Relaxed structures: VPBr

Biaxial strain was applied to a sheet of VPBr in its plane. Positive strain is tensile. Only the atoms relaxed in the strained cells.

A sheet of VPBr, spin-polarized, relaxed in PBEsol (GPAW):
3
Lattice="3.2696 0 0 -1.6348 2.8316 0 0 0 16.1225" pbc="T T F"
P 1.635 0.944 6.505
V 0 0 7.878
Br 1.635 0.944 9.623

A sheet of VPBr, -1% biaxial strain in its plane, spin-polarized, relaxed in PBEsol (GPAW):
3
Lattice="3.2369 0 0 -1.6184 2.8032 0 0 0 16.1225" pbc="T T F"
P 1.618 0.934 6.491
V 0 0 7.882
Br 1.618 0.934 9.633

A sheet of VPBr, +1% biaxial strain in its plane, spin-polarized, relaxed in PBEsol (GPAW):
3
Lattice="3.3023 0 0 -1.6511 2.8599 0 0 0 16.1225" pbc="T T F"
P 1.651 0.953 6.519
V 0 0 7.875
Br 1.651 0.953 9.613

A sheet of VPBr, +2% biaxial strain in its plane, spin-polarized, relaxed in PBEsol (GPAW):
3
Lattice="3.335 0 0 -1.6675 2.8882 0 0 0 16.1225" pbc="T T F"
P 1.667 0.963 6.532
V 0 0 7.871
Br 1.667 0.963 9.603
